LuBiIn2O6 (P-3m1)

LuBiIn2O6 was built from YBiIn2O6 (P-3m1; itself made from YScO3 by substitution) by replacing Y by Lu.

How was it computed?
The geometry is from PBEsol (VASP, 520 eV cutoff) under symmetry constraints. Single-point runs followed with the hybrid HSEsol (VASP). Values from the machine-learned potential MACE-MPA-0 follow a separate relaxation.

Computing times, on virtual CPUs of a shared server
Method | k-points | One run
PBEsol (VASP) | 8×8×2 | 2.8 min on 1 CPU
r2SCAN (VASP) | 8×8×2 | 6.6 min on 1 CPU
HSEsol (VASP) | 4×4×1 | 8.2 min on 2 CPUs
MACE-MPA-0 | n/a | under 1 s on 1 CPU
One run is the wall time to compute the 10-atom cell from scratch, at fixed geometry with those k-points, plus any analysis of its bands, orbitals and charges, which differs between methods.

A machine-learned potential finds that this structure, once disturbed, distorts and gains at least 22 meV per atom. The HSEsol k-mesh misses a band edge, which was reached by a step of 0.50 eV along the PBEsol bands. Spin-orbit coupling is left out of the properties listed below, though the crystal holds Bi.

Where are the atoms?
The crystal is trigonal (P-3m1). Its primitive cell in POSCAR format:
LuBiIn2O6
1.0
1.8229 -3.1574 0
1.8229 3.1574 0
0 0 12.5411
O Lu In Bi
6 1 2 1
Direct
0.6667 0.3333 0.5728
0.6667 0.3333 0.9102
0 0 0.7364
0 0 0.2636
0.3333 0.6667 0.4272
0.3333 0.6667 0.0898
0 0 0.5
0.6667 0.3333 0.7403
0.3333 0.6667 0.2597
0 0 0

What is known of its stability?
At 0 K, MACE-MPA-0 finds it unstable, with imaginary vibration in a supercell of 40 atoms (down to 111i cm⁻¹).

What does the calculation predict?
Property | Method and value
Band gap (eV) | PBEsol gives 1.17, HSEsol gives 2.11
Formation energy (eV/atom) | PBEsol gives −2.001, MACE-MPA-0 gives −2.125
Volume per atom (Å³) | PBEsol gives 14.44, MACE-MPA-0 gives 14.77
Bulk modulus (GPa) | MACE-MPA-0 gives 142
Harmonic-mean electron mass (m_e) | PBEsol gives 0.396
Harmonic-mean hole mass (m_e) | PBEsol gives 1.59

In PBEsol the gap is indirect; the valence edge is mainly O p and Bi s; the conduction edge is mainly Bi p and O p.